Relaxed structures: AgIn2

In AgIn2, one Ag atom in 8 was replaced by Fe or W. All runs used one cell of 24 atoms, in which the atoms and the lattice relaxed.

Fe substituting for Ag in AgIn2 (I4/mcm), 1 in 8, spin-polarized, relaxed in r2SCAN:
{"group": "I422", "cell": {"a": 9.751, "c": 11.152}, "sites": [["Ag", "2a", 0, 0, 0], ["Ag", "4c", 0, 0.5, 0], ["Ag", "4d", 0, 0.5, 0.25], ["Ag", "4e", 0, 0, 0.2558], ["Fe", "2b", 0, 0, 0.5], ["In", "16k", 0.0937, 0.2465, 0.3802], ["In", "16k", 0.0951, 0.2493, 0.8731]]}

Fe substituting for Ag in AgIn2 (I4/mcm), 1 in 8, spin-polarized, relaxed in PBEsol:
{"group": "I422", "cell": {"a": 9.613, "c": 11.07}, "sites": [["Ag", "2a", 0, 0, 0], ["Ag", "4c", 0, 0.5, 0], ["Ag", "4d", 0, 0.5, 0.25], ["Ag", "4e", 0, 0, 0.2518], ["Fe", "2b", 0, 0, 0.5], ["In", "16k", 0.0908, 0.2424, 0.3815], ["In", "16k", 0.0964, 0.25, 0.8736]]}

W substituting for Ag in AgIn2 (I4/mcm), 1 in 8, relaxed in r2SCAN:
{"group": "I422", "cell": {"a": 9.743, "c": 11.261}, "sites": [["Ag", "2a", 0, 0, 0], ["Ag", "4c", 0, 0.5, 0], ["Ag", "4d", 0, 0.5, 0.25], ["Ag", "4e", 0, 0, 0.2458], ["In", "16k", 0.091, 0.2451, 0.3795], ["In", "16k", 0.0955, 0.2516, 0.8747], ["W", "2b", 0, 0, 0.5]]}

W substituting for Ag in AgIn2 (I4/mcm), 1 in 8, relaxed in PBEsol:
{"group": "I422", "cell": {"a": 9.657, "c": 11.135}, "sites": [["Ag", "2a", 0, 0, 0], ["Ag", "4c", 0, 0.5, 0], ["Ag", "4d", 0, 0.5, 0.25], ["Ag", "4e", 0, 0, 0.2462], ["In", "16k", 0.091, 0.246, 0.3785], ["In", "16k", 0.0955, 0.2513, 0.8748], ["W", "2b", 0, 0, 0.5]]}
